Relaxed structures: Co3Ni2Si10

A uniaxial stress strained Co3Ni2Si10 along [100]. Positive strain is tensile. Indices refer to the conventional cell of the ordered crystal (C2/m). On the cubic axes of the simpler crystal in which Co and Ni aren't told apart, [100] is of the type <332>. The atoms and the rest of the lattice relaxed, so that the only stress is the imposed one.

Co3Ni2Si10 (C2/m), relaxed in r2SCAN (VASP):
{"group": "C2/m", "cell": {"a": 12.493, "b": 3.765, "c": 9.229, "beta": 119.47}, "sites": [["Co", "2b", 0, 0.5, 0], ["Co", "4i", 0.1985, 0.5, 0.7972], ["Ni", "4i", 0.1007, 0, 0.4002], ["Si", "4i", 0.0017, 0.5, 0.7545], ["Si", "4i", 0.1004, 0, 0.1458], ["Si", "4i", 0.1009, 0, 0.6528], ["Si", "4i", 0.1998, 0.5, 0.552], ["Si", "4i", 0.2008, 0.5, 0.0496]]}

Co3Ni2Si10 (C2/m), relaxed in PBEsol (VASP):
{"group": "C2/m", "cell": {"a": 12.5, "b": 3.767, "c": 9.229, "beta": 119.47}, "sites": [["Co", "2b", 0, 0.5, 0], ["Co", "4i", 0.1985, 0.5, 0.7973], ["Ni", "4i", 0.1006, 0, 0.4001], ["Si", "4i", 0.0017, 0.5, 0.7545], ["Si", "4i", 0.1004, 0, 0.1458], ["Si", "4i", 0.1008, 0, 0.6528], ["Si", "4i", 0.1998, 0.5, 0.552], ["Si", "4i", 0.2009, 0.5, 0.0497]]}

Co3Ni2Si10 (C2/m), relaxed in LDA (CP2K):
{"group": "C2/m", "cell": {"a": 12.395, "b": 3.736, "c": 9.156, "beta": 119.49}, "sites": [["Co", "2b", 0, 0.5, 0], ["Co", "4i", 0.1982, 0.5, 0.7969], ["Ni", "4i", 0.1009, 0, 0.4004], ["Si", "4i", 0.0013, 0.5, 0.7541], ["Si", "4i", 0.1005, 0, 0.6524], ["Si", "4i", 0.1006, 0, 0.146], ["Si", "4i", 0.1998, 0.5, 0.5518], ["Si", "4i", 0.2009, 0.5, 0.0498]]}

Co3Ni2Si10 (C2/m), -1% uniaxial strain along [100], relaxed in r2SCAN (VASP):
{"group": "C2/m", "cell": {"a": 12.369, "b": 3.771, "c": 9.227, "beta": 119.02}, "sites": [["Co", "2b", 0, 0.5, 0], ["Co", "4i", 0.1986, 0.5, 0.7973], ["Ni", "4i", 0.1006, 0, 0.4002], ["Si", "4i", 0.0008, 0.5, 0.7541], ["Si", "4i", 0.0994, 0, 0.1455], ["Si", "4i", 0.1019, 0, 0.6534], ["Si", "4i", 0.199, 0.5, 0.5516], ["Si", "4i", 0.2016, 0.5, 0.05]]}

Co3Ni2Si10 (C2/m), -1% uniaxial strain along [100], relaxed in PBEsol (VASP):
{"group": "C2/m", "cell": {"a": 12.375, "b": 3.773, "c": 9.225, "beta": 119.01}, "sites": [["Co", "2b", 0, 0.5, 0], ["Co", "4i", 0.1986, 0.5, 0.7974], ["Ni", "4i", 0.1005, 0, 0.4001], ["Si", "4i", 0.0009, 0.5, 0.7541], ["Si", "4i", 0.0995, 0, 0.1454], ["Si", "4i", 0.1018, 0, 0.6534], ["Si", "4i", 0.199, 0.5, 0.5515], ["Si", "4i", 0.2016, 0.5, 0.0501]]}

Co3Ni2Si10 (C2/m), -1% uniaxial strain along [100], relaxed in LDA (CP2K):
{"group": "C2/m", "cell": {"a": 12.275, "b": 3.742, "c": 9.153, "beta": 119.07}, "sites": [["Co", "2b", 0, 0.5, 0], ["Co", "4i", 0.1983, 0.5, 0.797], ["Ni", "4i", 0.1008, 0, 0.4004], ["Si", "4i", 0.0006, 0.5, 0.7538], ["Si", "4i", 0.0997, 0, 0.1457], ["Si", "4i", 0.1015, 0, 0.653], ["Si", "4i", 0.1989, 0.5, 0.5514], ["Si", "4i", 0.2017, 0.5, 0.0501]]}

Co3Ni2Si10 (C2/m), -2% uniaxial strain along [100], relaxed in r2SCAN (VASP):
{"group": "C2/m", "cell": {"a": 12.244, "b": 3.778, "c": 9.22, "beta": 118.58}, "sites": [["Co", "2b", 0, 0.5, 0], ["Co", "4i", 0.1987, 0.5, 0.7974], ["Ni", "4i", 0.1005, 0, 0.4003], ["Si", "4i", 0, 0.5, 0.7536], ["Si", "4i", 0.0985, 0, 0.145], ["Si", "4i", 0.1029, 0, 0.6542], ["Si", "4i", 0.1981, 0.5, 0.5511], ["Si", "4i", 0.2024, 0.5, 0.0504]]}

Co3Ni2Si10 (C2/m), -2% uniaxial strain along [100], relaxed in PBEsol (VASP):
{"group": "C2/m", "cell": {"a": 12.25, "b": 3.78, "c": 9.221, "beta": 118.57}, "sites": [["Co", "2b", 0, 0.5, 0], ["Co", "4i", 0.1988, 0.5, 0.7975], ["Ni", "4i", 0.1005, 0, 0.4002], ["Si", "4i", 0.0001, 0.5, 0.7536], ["Si", "4i", 0.0985, 0, 0.1449], ["Si", "4i", 0.1029, 0, 0.6541], ["Si", "4i", 0.1981, 0.5, 0.551], ["Si", "4i", 0.2024, 0.5, 0.0505]]}

Co3Ni2Si10 (C2/m), -2% uniaxial strain along [100], relaxed in LDA (CP2K):
{"group": "C2/m", "cell": {"a": 12.151, "b": 3.749, "c": 9.147, "beta": 118.61}, "sites": [["Co", "2b", 0, 0.5, 0], ["Co", "4i", 0.1985, 0.5, 0.7971], ["Ni", "4i", 0.1007, 0, 0.4005], ["Si", "4i", 0.0003, 0.5, 0.2467], ["Si", "4i", 0.0987, 0, 0.1452], ["Si", "4i", 0.1025, 0, 0.6538], ["Si", "4i", 0.198, 0.5, 0.5509], ["Si", "4i", 0.2025, 0.5, 0.0506]]}

Co3Ni2Si10 (C2/m), -3% uniaxial strain along [100], relaxed in r2SCAN (VASP):
{"group": "C2/m", "cell": {"a": 12.119, "b": 3.784, "c": 9.213, "beta": 118.11}, "sites": [["Co", "2b", 0, 0.5, 0], ["Co", "4i", 0.1989, 0.5, 0.7975], ["Ni", "4i", 0.1004, 0, 0.4003], ["Si", "4i", 0.0008, 0.5, 0.2469], ["Si", "4i", 0.0975, 0, 0.1444], ["Si", "4i", 0.104, 0, 0.655], ["Si", "4i", 0.1972, 0.5, 0.5504], ["Si", "4i", 0.2032, 0.5, 0.0508]]}

Co3Ni2Si10 (C2/m), -3% uniaxial strain along [100], relaxed in PBEsol (VASP):
{"group": "C2/m", "cell": {"a": 12.124, "b": 3.787, "c": 9.213, "beta": 118.1}, "sites": [["Co", "2b", 0, 0.5, 0], ["Co", "4i", 0.1989, 0.5, 0.7975], ["Ni", "4i", 0.1004, 0, 0.4002], ["Si", "4i", 0.0008, 0.5, 0.2469], ["Si", "4i", 0.0976, 0, 0.1444], ["Si", "4i", 0.1039, 0, 0.655], ["Si", "4i", 0.1972, 0.5, 0.5504], ["Si", "4i", 0.2032, 0.5, 0.0509]]}

Co3Ni2Si10 (C2/m), -3% uniaxial strain along [100], relaxed in LDA (CP2K):
{"group": "C2/m", "cell": {"a": 12.027, "b": 3.755, "c": 9.14, "beta": 118.11}, "sites": [["Co", "2b", 0, 0.5, 0], ["Co", "4i", 0.1986, 0.5, 0.7972], ["Ni", "4i", 0.1006, 0, 0.4005], ["Si", "4i", 0.0011, 0.5, 0.2472], ["Si", "4i", 0.0977, 0, 0.1446], ["Si", "4i", 0.1036, 0, 0.6546], ["Si", "4i", 0.1971, 0.5, 0.5503], ["Si", "4i", 0.2033, 0.5, 0.051]]}

Co3Ni2Si10 (C2/m), -3% uniaxial strain along [100], other dimensions held, relaxed in r2SCAN (VASP):
{"group": "C2/m", "cell": {"a": 12.119, "b": 3.765, "c": 9.163, "beta": 118.72}, "sites": [["Co", "2b", 0, 0.5, 0], ["Co", "4i", 0.1987, 0.5, 0.7974], ["Ni", "4i", 0.1006, 0, 0.4003], ["Si", "4i", 0.0006, 0.5, 0.2467], ["Si", "4i", 0.0981, 0, 0.145], ["Si", "4i", 0.1032, 0, 0.6541], ["Si", "4i", 0.1976, 0.5, 0.5508], ["Si", "4i", 0.2029, 0.5, 0.0506]]}

Co3Ni2Si10 (C2/m), -3% uniaxial strain along [100], other dimensions held, relaxed in PBEsol (VASP):
{"group": "C2/m", "cell": {"a": 12.125, "b": 3.767, "c": 9.162, "beta": 118.72}, "sites": [["Co", "2b", 0, 0.5, 0], ["Co", "4i", 0.1987, 0.5, 0.7974], ["Ni", "4i", 0.1005, 0, 0.4002], ["Si", "4i", 0.0006, 0.5, 0.2467], ["Si", "4i", 0.0982, 0, 0.1449], ["Si", "4i", 0.1032, 0, 0.6541], ["Si", "4i", 0.1976, 0.5, 0.5507], ["Si", "4i", 0.2029, 0.5, 0.0507]]}

Co3Ni2Si10 (C2/m), -3% uniaxial strain along [100], other dimensions held, relaxed in LDA (CP2K):
{"group": "C2/m", "cell": {"a": 12.027, "b": 3.736, "c": 9.091, "beta": 118.77}, "sites": [["Co", "2b", 0, 0.5, 0], ["Co", "4i", 0.1984, 0.5, 0.7971], ["Ni", "4i", 0.1008, 0, 0.4005], ["Si", "4i", 0.0009, 0.5, 0.247], ["Si", "4i", 0.0983, 0, 0.1451], ["Si", "4i", 0.1029, 0, 0.6538], ["Si", "4i", 0.1975, 0.5, 0.5507], ["Si", "4i", 0.203, 0.5, 0.0507]]}
